Relaxed structures: In2Ga3P4As

A uniaxial stress strained In2Ga3P4As along [100]. Positive strain is tensile. Indices refer to the conventional cell of the ordered crystal (Cm). The atoms and the rest of the lattice relaxed, so that the only stress is the imposed one.

In2Ga3P4As (Cm), relaxed in PBEsol (VASP):
{"group": "Cm", "cell": {"a": 13.244, "b": 3.985, "c": 9.81, "beta": 119.3}, "sites": [["As", "2a", 0.086, 0.5, 0.633], ["Ga", "2a", 0.098, 0.5, 0.3924], ["Ga", "2a", 0.3078, 0.5, 0.2144], ["Ga", "2a", 0.3875, 0, 0.587], ["In", "2a", 0.0053, 0, 0.0018], ["In", "2a", 0.2019, 0, 0.8067], ["P", "2a", 0.0006, 0, 0.258], ["P", "2a", 0.2174, 0, 0.0746], ["P", "2a", 0.2937, 0.5, 0.447], ["P", "2a", 0.4017, 0, 0.8352]]}

In2Ga3P4As (Cm), -2% uniaxial strain along [100], relaxed in HSE06 (VASP):
{"group": "Cm", "cell": {"a": 13.027, "b": 4.009, "c": 9.835, "beta": 118.52}, "sites": [["As", "2a", 0.0876, 0.5, 0.634], ["Ga", "2a", 0.0974, 0.5, 0.3924], ["Ga", "2a", 0.3067, 0.5, 0.2135], ["Ga", "2a", 0.3874, 0, 0.5872], ["In", "2a", 0.0036, 0, 0.0009], ["In", "2a", 0.2003, 0, 0.806], ["P", "2a", 0.0016, 0, 0.2583], ["P", "2a", 0.2177, 0, 0.0741], ["P", "2a", 0.2949, 0.5, 0.4477], ["P", "2a", 0.4027, 0, 0.8358]]}

In2Ga3P4As (Cm), -2% uniaxial strain along [100], relaxed in PBEsol (VASP):
{"group": "Cm", "cell": {"a": 12.979, "b": 3.994, "c": 9.801, "beta": 118.52}, "sites": [["As", "2a", 0.0872, 0.5, 0.6334], ["Ga", "2a", 0.0973, 0.5, 0.3917], ["Ga", "2a", 0.307, 0.5, 0.2142], ["Ga", "2a", 0.3868, 0, 0.5865], ["In", "2a", 0.0037, 0, 0.0009], ["In", "2a", 0.2005, 0, 0.8068], ["P", "2a", 0.0016, 0, 0.2584], ["P", "2a", 0.2184, 0, 0.0754], ["P", "2a", 0.2947, 0.5, 0.4477], ["P", "2a", 0.4027, 0, 0.8351]]}

In2Ga3P4As (Cm), -2% uniaxial strain along [100], relaxed in r2SCAN (VASP):
{"group": "Cm", "cell": {"a": 13.019, "b": 4.005, "c": 9.831, "beta": 118.51}, "sites": [["As", "2a", 0.4129, 0, 0.3667], ["Ga", "2a", 0.1128, 0.5, 0.4133], ["Ga", "2a", 0.1929, 0, 0.7858], ["Ga", "2a", 0.4026, 0, 0.6077], ["In", "2a", 0.2997, 0.5, 0.1938], ["In", "2a", 0.4963, 0.5, 0.999], ["P", "2a", 0.0974, 0.5, 0.1651], ["P", "2a", 0.2053, 0, 0.5524], ["P", "2a", 0.2817, 0.5, 0.9249], ["P", "2a", 0.4984, 0.5, 0.7413]]}

In2Ga3P4As (Cm), -1% uniaxial strain along [100], relaxed in HSE06 (VASP):
{"group": "Cm", "cell": {"a": 13.16, "b": 4.003, "c": 9.838, "beta": 118.92}, "sites": [["As", "2a", 0.087, 0.5, 0.6339], ["Ga", "2a", 0.0977, 0.5, 0.3927], ["Ga", "2a", 0.3072, 0.5, 0.2137], ["Ga", "2a", 0.3878, 0, 0.5874], ["In", "2a", 0.0044, 0, 0.0014], ["In", "2a", 0.2011, 0, 0.8059], ["P", "2a", 0.0011, 0, 0.2581], ["P", "2a", 0.2172, 0, 0.0738], ["P", "2a", 0.2944, 0.5, 0.4474], ["P", "2a", 0.4021, 0, 0.8358]]}

In2Ga3P4As (Cm), -1% uniaxial strain along [100], relaxed in PBEsol (VASP):
{"group": "Cm", "cell": {"a": 13.112, "b": 3.989, "c": 9.804, "beta": 118.91}, "sites": [["As", "2a", 0.4134, 0, 0.3668], ["Ga", "2a", 0.1129, 0.5, 0.4133], ["Ga", "2a", 0.1926, 0, 0.7857], ["Ga", "2a", 0.4023, 0, 0.608], ["In", "2a", 0.2988, 0.5, 0.1933], ["In", "2a", 0.4954, 0.5, 0.9987], ["P", "2a", 0.0978, 0.5, 0.1648], ["P", "2a", 0.2058, 0, 0.5527], ["P", "2a", 0.2821, 0.5, 0.925], ["P", "2a", 0.4989, 0.5, 0.7418]]}

In2Ga3P4As (Cm), -1% uniaxial strain along [100], relaxed in r2SCAN (VASP):
{"group": "Cm", "cell": {"a": 13.152, "b": 4.0, "c": 9.836, "beta": 118.9}, "sites": [["As", "2a", 0.0865, 0.5, 0.6332], ["Ga", "2a", 0.0977, 0.5, 0.3927], ["Ga", "2a", 0.3075, 0.5, 0.2144], ["Ga", "2a", 0.3875, 0, 0.5869], ["In", "2a", 0.0045, 0, 0.0014], ["In", "2a", 0.2011, 0, 0.8061], ["P", "2a", 0.0011, 0, 0.2585], ["P", "2a", 0.2179, 0, 0.0747], ["P", "2a", 0.2941, 0.5, 0.4473], ["P", "2a", 0.4021, 0, 0.8349]]}

In2Ga3P4As (Cm), +1% uniaxial strain along [100], relaxed in HSE06 (VASP):
{"group": "Cm", "cell": {"a": 13.425, "b": 3.994, "c": 9.853, "beta": 119.7}, "sites": [["As", "2a", 0.4141, 0, 0.3664], ["Ga", "2a", 0.1115, 0.5, 0.4121], ["Ga", "2a", 0.1922, 0, 0.7861], ["Ga", "2a", 0.4018, 0, 0.6067], ["In", "2a", 0.2975, 0.5, 0.1941], ["In", "2a", 0.4941, 0.5, 0.9978], ["P", "2a", 0.0987, 0.5, 0.1642], ["P", "2a", 0.2065, 0, 0.5532], ["P", "2a", 0.2836, 0.5, 0.927], ["P", "2a", 0.4998, 0.5, 0.7424]]}

In2Ga3P4As (Cm), +1% uniaxial strain along [100], relaxed in PBEsol (VASP):
{"group": "Cm", "cell": {"a": 13.377, "b": 3.98, "c": 9.818, "beta": 119.7}, "sites": [["As", "2a", 0.4146, 0, 0.3671], ["Ga", "2a", 0.1122, 0.5, 0.4128], ["Ga", "2a", 0.1918, 0, 0.7855], ["Ga", "2a", 0.4018, 0, 0.6073], ["In", "2a", 0.2974, 0.5, 0.1934], ["In", "2a", 0.494, 0.5, 0.9977], ["P", "2a", 0.0987, 0.5, 0.1648], ["P", "2a", 0.2068, 0, 0.5534], ["P", "2a", 0.283, 0.5, 0.9259], ["P", "2a", 0.4998, 0.5, 0.7422]]}

In2Ga3P4As (Cm), +1% uniaxial strain along [100], relaxed in r2SCAN (VASP):
{"group": "Cm", "cell": {"a": 13.418, "b": 3.992, "c": 9.852, "beta": 119.68}, "sites": [["As", "2a", 0.0854, 0.5, 0.6329], ["Ga", "2a", 0.0981, 0.5, 0.3933], ["Ga", "2a", 0.3081, 0.5, 0.2146], ["Ga", "2a", 0.3881, 0, 0.5874], ["In", "2a", 0.0061, 0, 0.0023], ["In", "2a", 0.2025, 0, 0.806], ["P", "2a", 0.0002, 0, 0.2579], ["P", "2a", 0.2171, 0, 0.0739], ["P", "2a", 0.2932, 0.5, 0.4467], ["P", "2a", 0.4013, 0, 0.835]]}

In2Ga3P4As (Cm), +2% uniaxial strain along [100], relaxed in HSE06 (VASP):
{"group": "Cm", "cell": {"a": 13.558, "b": 3.987, "c": 9.858, "beta": 120.12}, "sites": [["As", "2a", 0.0854, 0.5, 0.6335], ["Ga", "2a", 0.0983, 0.5, 0.3936], ["Ga", "2a", 0.3081, 0.5, 0.214], ["Ga", "2a", 0.3887, 0, 0.5881], ["In", "2a", 0.0066, 0, 0.0026], ["In", "2a", 0.2031, 0, 0.806], ["P", "2a", 0.216, 0, 0.0726], ["P", "2a", 0.293, 0.5, 0.4465], ["P", "2a", 0.4008, 0, 0.8358], ["P", "2a", 0.4998, 0.5, 0.2573]]}

In2Ga3P4As (Cm), +2% uniaxial strain along [100], relaxed in PBEsol (VASP):
{"group": "Cm", "cell": {"a": 13.509, "b": 3.976, "c": 9.828, "beta": 120.11}, "sites": [["As", "2a", 0.0849, 0.5, 0.6327], ["Ga", "2a", 0.0984, 0.5, 0.3931], ["Ga", "2a", 0.3085, 0.5, 0.2147], ["Ga", "2a", 0.3881, 0, 0.5875], ["In", "2a", 0.0068, 0, 0.0027], ["In", "2a", 0.2033, 0, 0.8066], ["P", "2a", 0.2167, 0, 0.0737], ["P", "2a", 0.2928, 0.5, 0.4463], ["P", "2a", 0.4009, 0, 0.8353], ["P", "2a", 0.4998, 0.5, 0.2575]]}

In2Ga3P4As (Cm), +2% uniaxial strain along [100], relaxed in r2SCAN (VASP):
{"group": "Cm", "cell": {"a": 13.551, "b": 3.987, "c": 9.862, "beta": 120.07}, "sites": [["As", "2a", 0.0849, 0.5, 0.6329], ["Ga", "2a", 0.0981, 0.5, 0.3936], ["Ga", "2a", 0.3083, 0.5, 0.2147], ["Ga", "2a", 0.3884, 0, 0.5876], ["In", "2a", 0.0068, 0, 0.0027], ["In", "2a", 0.2032, 0, 0.8061], ["P", "2a", 0.2167, 0, 0.0735], ["P", "2a", 0.2928, 0.5, 0.4464], ["P", "2a", 0.401, 0, 0.835], ["P", "2a", 0.4998, 0.5, 0.2576]]}

In2Ga3P4As (Cm), +2% uniaxial strain along [100], other dimensions held, relaxed in HSE06 (VASP):
{"group": "Cm", "cell": {"a": 13.558, "b": 3.998, "c": 9.892, "beta": 119.79}, "sites": [["As", "2a", 0.0857, 0.5, 0.6337], ["Ga", "2a", 0.0983, 0.5, 0.3936], ["Ga", "2a", 0.3079, 0.5, 0.2138], ["Ga", "2a", 0.3887, 0, 0.5882], ["In", "2a", 0.0063, 0, 0.0024], ["In", "2a", 0.2029, 0, 0.8058], ["P", "2a", 0.216, 0, 0.0725], ["P", "2a", 0.2933, 0.5, 0.4466], ["P", "2a", 0.401, 0, 0.8359], ["P", "2a", 0.4999, 0.5, 0.2574]]}

In2Ga3P4As (Cm), +2% uniaxial strain along [100], other dimensions held, relaxed in PBEsol (VASP):
{"group": "Cm", "cell": {"a": 13.509, "b": 3.985, "c": 9.858, "beta": 119.79}, "sites": [["As", "2a", 0.0851, 0.5, 0.633], ["Ga", "2a", 0.0983, 0.5, 0.3931], ["Ga", "2a", 0.3083, 0.5, 0.2145], ["Ga", "2a", 0.3881, 0, 0.5876], ["In", "2a", 0.0065, 0, 0.0025], ["In", "2a", 0.2031, 0, 0.8065], ["P", "2a", 0.2166, 0, 0.0736], ["P", "2a", 0.293, 0.5, 0.4464], ["P", "2a", 0.401, 0, 0.8353], ["P", "2a", 0.4999, 0.5, 0.2575]]}

In2Ga3P4As (Cm), +2% uniaxial strain along [100], other dimensions held, relaxed in r2SCAN (VASP):
{"group": "Cm", "cell": {"a": 13.551, "b": 3.996, "c": 9.891, "beta": 119.77}, "sites": [["As", "2a", 0.0852, 0.5, 0.6331], ["Ga", "2a", 0.0981, 0.5, 0.3936], ["Ga", "2a", 0.3082, 0.5, 0.2145], ["Ga", "2a", 0.3884, 0, 0.5877], ["In", "2a", 0.0065, 0, 0.0025], ["In", "2a", 0.2029, 0, 0.806], ["P", "2a", 0.2167, 0, 0.0734], ["P", "2a", 0.293, 0.5, 0.4465], ["P", "2a", 0.401, 0, 0.8351], ["P", "2a", 0.4999, 0.5, 0.2577]]}
